Relaxed structures: Cs2NaCl3

In Cs2NaCl3, every Cl atom was replaced by F, Br or I. Each began in the structure of Cs2NaCl3, and the atoms and the lattice relaxed within its symmetry.

Cs2NaBr3 (P-3m1), held on the lattice of Cs2NaCl3, relaxed in PBEsol (VASP):
{"group": "P-3m1", "cell": {"a": 4.512, "c": 11.518}, "sites": [["Br", "1b", 0, 0, 0.5], ["Br", "2d", "1/3", "2/3", 0.121], ["Cs", "2d", "1/3", "2/3", 0.6894], ["Na", "1a", 0, 0, 0]]}
